Sc4InGaC2 (R-3m)

This crystal was derived from Hf2GaC (R-3m) by making a 1 + 1 superlattice of Ga and In (0001) planes (on the ordered crystal's own axes), then replacing Hf by Sc.

How was it computed?
We optimised the atoms and lattice with plane-wave r2SCAN in our DFT code, keeping the symmetry. For comparison we relaxed it with the hybrid HSE06 (our DFT code), PBEsol (our DFT code) and the machine-learned potential PET-MAD-S 1.6.

Computing times, on virtual CPUs of a shared AMD EPYC server
Method | k-points | One run
r2SCAN (our DFT code) | 13×13×13 | 2.9 min on 1 CPU
r2SCAN (VASP) | 13×13×13 | not given
PBEsol (our DFT code) | 13×13×13 | 1.7 min on 1 CPU
HSE06 (our DFT code) | 11×11×11 | 54 s on 16 CPUs
PET-MAD-S 1.6 | n/a | under 1 s on 1 CPU
One run is the wall time to compute the 8-atom cell from scratch, at fixed geometry with those k-points, plus any analysis of its bands, orbitals and charges, which differs between methods.

The formation energy's elemental references include diamond-cubic C. HSE06 tends to make a metal's bands too wide and its moments too large, so a GGA is often nearer to measurement. The density of states is a broadened average over interpolated bands, and can be 20% or more from the value at the Fermi level itself.

Where are the atoms?
Trigonal, R-3m (No. 166, hexagonal axes), with a = 3.322 Å, c = 44.764 Å
C 6c (0, 0, 0.2475)
In 3a (0, 0, 0)
Ga 3b (0, 0, 1/2)
Sc 6c (0, 0, 0.1140), 6c (0, 0, 0.3923)

What is known of its stability?
At 0 K, PBEsol finds no imaginary vibration at the zone centre, though PET-MAD-S 1.6 finds it unstable, with imaginary vibration in a supercell of 32 atoms (down to 56i cm⁻¹).

What does the calculation predict?
Property | r2SCAN | HSE06 | PBEsol | PET-MAD-S 1.6
Formation energy (eV/atom) | −0.702 | −0.686 | −0.589 | −0.685
Volume per atom (Å³) | 17.83 | 17.89 | 17.34 | 17.77
Bulk modulus (GPa) | n/a | n/a | 90 | 77
Density of states at E_F (states/eV per atom) | 0.43 | 0.26 | 0.54 | n/a
Shear modulus (GPa) | n/a | n/a | 30 | 39
Debye temperature from elasticity (K) | n/a | n/a | 331 | 373
Highest phonon at Γ (cm⁻¹) | n/a | n/a | 530 | 528

It has no band gap in r2SCAN. It has none in HSE06 either.